Relaxed structures: Nb2IrCo3

Films of Nb2IrCo3 with (10-10) faces were cut to different thicknesses. Each has the bulk's composition, and bare surfaces. Indices refer to the conventional cell of the ordered crystal (P63/mmc). The in-plane lattice was held at the bulk's, and all atoms relaxed.

The (10-10) surface of Nb2IrCo3 (P63/mmc), 4.1 Å film, relaxed in r2SCAN:
12
Lattice="4.7706 0 0 0 8.0698 0 0 0 15.8127" pbc="T T F"
Co 2.385 2.017 6.501
Nb 0 0.528 6.737
Nb 0 3.507 6.737
Co 1.13 6.052 7.357
Co 3.64 6.052 7.357
Ir 2.385 0 7.906
Ir 2.385 4.035 7.906
Co 1.13 2.017 8.455
Co 3.64 2.017 8.455
Nb 0 4.563 9.075
Nb 0 7.542 9.075
Co 2.385 6.052 9.312

The (10-10) surface of Nb2IrCo3 (P63/mmc), 4.1 Å film, relaxed in PBEsol:
12
Lattice="4.7526 0 0 0 8.0166 0 0 0 15.8127" pbc="T T F"
Co 2.376 2.004 6.503
Nb 0 0.535 6.733
Nb 0 3.473 6.733
Co 1.123 6.012 7.352
Co 3.629 6.012 7.352
Ir 2.376 0 7.906
Ir 2.376 4.008 7.906
Co 1.123 2.004 8.461
Co 3.629 2.004 8.461
Nb 0 4.543 9.08
Nb 0 7.481 9.08
Co 2.376 6.012 9.31

The (10-10) surface of Nb2IrCo3 (P63/mmc), 4.1 Å film, relaxed in r2SCAN+rVV10:
12
Lattice="4.7591 0 0 0 8.0455 0 0 0 15.8127" pbc="T T F"
Co 2.38 2.011 6.502
Nb 0 0.529 6.73
Nb 0 3.494 6.73
Co 1.127 6.034 7.355
Co 3.633 6.034 7.355
Ir 2.38 0 7.906
Ir 2.38 4.023 7.906
Co 1.127 2.011 8.457
Co 3.633 2.011 8.457
Nb 0 4.552 9.083
Nb 0 7.516 9.083
Co 2.38 6.034 9.311

The (10-10) surface of Nb2IrCo3 (P63/mmc), 8.2 Å film, relaxed in r2SCAN:
24
Lattice="4.7706 0 0 0 8.0698 0 0 0 19.9284" pbc="T T F"
Co 2.385 2.017 6.522
Nb 0 0.617 6.72
Nb 0 3.418 6.72
Co 1.097 6.052 7.335
Co 3.674 6.052 7.335
Ir 2.385 4.069 7.836
Ir 2.385 8.036 7.836
Co 1.176 2.017 8.584
Co 3.594 2.017 8.584
Nb 0 4.591 9.303
Co 2.385 6.052 9.334
Nb 0 7.514 9.303
Nb 2.385 0.556 10.626
Co 0 2.017 10.594
Nb 2.385 3.479 10.626
Co 1.209 6.052 11.344
Co 3.561 6.052 11.344
Ir 0 0.034 12.092
Ir 0 4.001 12.092
Co 1.289 2.017 12.594
Co 3.482 2.017 12.594
Nb 2.385 4.652 13.209
Nb 2.385 7.453 13.209
Co 0 6.052 13.406

The (10-10) surface of Nb2IrCo3 (P63/mmc), 8.2 Å film, relaxed in PBEsol:
24
Lattice="4.7526 0 0 0 8.0166 0 0 0 19.9284" pbc="T T F"
Co 2.376 2.004 6.524
Nb 0 0.604 6.737
Nb 0 3.404 6.737
Co 1.094 6.012 7.341
Co 3.658 6.012 7.341
Ir 2.376 4.04 7.852
Ir 2.376 7.984 7.852
Co 1.168 2.004 8.581
Co 3.585 2.004 8.581
Nb 0 4.56 9.308
Co 2.376 6.012 9.342
Nb 0 7.465 9.308
Nb 2.376 0.551 10.621
Co 0 2.004 10.587
Nb 2.376 3.457 10.621
Co 1.209 6.012 11.348
Co 3.544 6.012 11.348
Ir 0 0.032 12.076
Ir 0 3.976 12.076
Co 1.282 2.004 12.588
Co 3.471 2.004 12.588
Nb 2.376 4.612 13.191
Nb 2.376 7.413 13.191
Co 0 6.012 13.404

The (10-10) surface of Nb2IrCo3 (P63/mmc), 8.2 Å film, relaxed in r2SCAN+rVV10:
24
Lattice="4.7591 0 0 0 8.0455 0 0 0 19.9284" pbc="T T F"
Co 2.38 2.011 6.525
Nb 0 0.613 6.719
Nb 0 3.41 6.719
Co 1.094 6.034 7.336
Co 3.665 6.034 7.336
Ir 2.38 4.056 7.84
Ir 2.38 8.012 7.84
Co 1.172 2.011 8.588
Co 3.587 2.011 8.588
Nb 0 4.576 9.308
Co 2.38 6.034 9.336
Nb 0 7.492 9.308
Nb 2.38 0.553 10.62
Co 0 2.011 10.593
Nb 2.38 3.469 10.62
Co 1.208 6.034 11.34
Co 3.552 6.034 11.34
Ir 0 0.034 12.089
Ir 0 3.989 12.089
Co 1.285 2.011 12.592
Co 3.474 2.011 12.592
Nb 2.38 4.636 13.209
Nb 2.38 7.432 13.209
Co 0 6.034 13.404

The (10-10) surface of Nb2IrCo3 (P63/mmc), 12.3 Å film, relaxed in r2SCAN:
36
Lattice="4.7706 0 0 0 8.0698 0 0 0 24.0441" pbc="T T F"
Co 2.385 2.017 6.517
Nb 0 0.627 6.715
Nb 0 3.408 6.715
Co 1.101 6.052 7.306
Co 3.67 6.052 7.306
Ir 2.385 4.071 7.843
Ir 2.385 8.034 7.843
Co 1.181 2.017 8.576
Co 3.59 2.017 8.576
Nb 0 4.603 9.294
Co 2.385 6.052 9.306
Nb 0 7.502 9.294
Nb 2.385 0.605 10.649
Co 0 2.017 10.594
Nb 2.385 3.43 10.649
Co 1.228 6.052 11.314
Co 3.542 6.052 11.314
Ir 0 0 12.022
Ir 0 4.035 12.022
Co 1.228 2.017 12.73
Co 3.542 2.017 12.73
Nb 2.385 4.64 13.395
Nb 2.385 7.465 13.395
Co 0 6.052 13.45
Nb 0 0.568 14.75
Co 2.385 2.017 14.738
Nb 0 3.467 14.75
Co 1.181 6.052 15.468
Co 3.59 6.052 15.468
Ir 2.385 0.036 16.201
Ir 2.385 3.999 16.201
Co 1.101 2.017 16.738
Co 3.67 2.017 16.738
Nb 0 4.662 17.33
Nb 0 7.443 17.33
Co 2.385 6.052 17.527

The (10-10) surface of Nb2IrCo3 (P63/mmc), 12.3 Å film, relaxed in PBEsol:
36
Lattice="4.7526 0 0 0 8.0166 0 0 0 24.0441" pbc="T T F"
Co 2.376 2.004 6.528
Nb 0 0.612 6.742
Nb 0 3.396 6.742
Co 1.098 6.012 7.322
Co 3.654 6.012 7.322
Ir 2.376 4.041 7.864
Ir 2.376 7.984 7.864
Co 1.173 2.004 8.584
Co 3.58 2.004 8.584
Nb 0 4.571 9.306
Co 2.376 6.012 9.321
Nb 0 7.454 9.306
Co 0 2.004 10.593
Nb 2.376 0.588 10.655
Nb 2.376 3.42 10.655
Co 1.225 6.012 11.324
Co 3.528 6.012 11.324
Ir 0 0 12.022
Ir 0 4.008 12.022
Co 1.225 2.004 12.72
Co 3.528 2.004 12.72
Nb 2.376 4.596 13.389
Nb 2.376 7.429 13.389
Co 0 6.012 13.452
Nb 0 0.562 14.738
Co 2.376 2.004 14.723
Nb 0 3.446 14.738
Co 1.173 6.012 15.46
Co 3.58 6.012 15.46
Ir 2.376 0.033 16.18
Ir 2.376 3.976 16.18
Co 1.098 2.004 16.722
Co 3.654 2.004 16.722
Nb 0 4.621 17.303
Nb 0 7.404 17.303
Co 2.376 6.012 17.516

The (10-10) surface of Nb2IrCo3 (P63/mmc), 12.3 Å film, relaxed in r2SCAN+rVV10:
36
Lattice="4.7591 0 0 0 8.0455 0 0 0 24.0441" pbc="T T F"
Co 2.38 2.011 6.524
Nb 0 0.622 6.718
Nb 0 3.401 6.718
Co 1.098 6.034 7.314
Co 3.661 6.034 7.314
Ir 2.38 4.057 7.852
Ir 2.38 8.011 7.852
Co 1.176 2.011 8.584
Co 3.583 2.011 8.584
Nb 0 4.588 9.301
Co 2.38 6.034 9.314
Nb 0 7.48 9.301
Co 0 2.011 10.596
Nb 2.38 0.599 10.65
Nb 2.38 3.424 10.65
Co 1.226 6.034 11.317
Co 3.533 6.034 11.317
Ir 0 0 12.022
Ir 0 4.023 12.022
Co 1.226 2.011 12.727
Co 3.533 2.011 12.727
Nb 2.38 4.622 13.394
Co 0 6.034 13.448
Nb 2.38 7.446 13.394
Nb 0 0.565 14.743
Co 2.38 2.011 14.73
Nb 0 3.457 14.743
Co 1.176 6.034 15.46
Co 3.583 6.034 15.46
Ir 2.38 0.035 16.193
Ir 2.38 3.988 16.193
Co 1.098 2.011 16.73
Co 3.661 2.011 16.73
Nb 0 4.645 17.326
Nb 0 7.424 17.326
Co 2.38 6.034 17.52
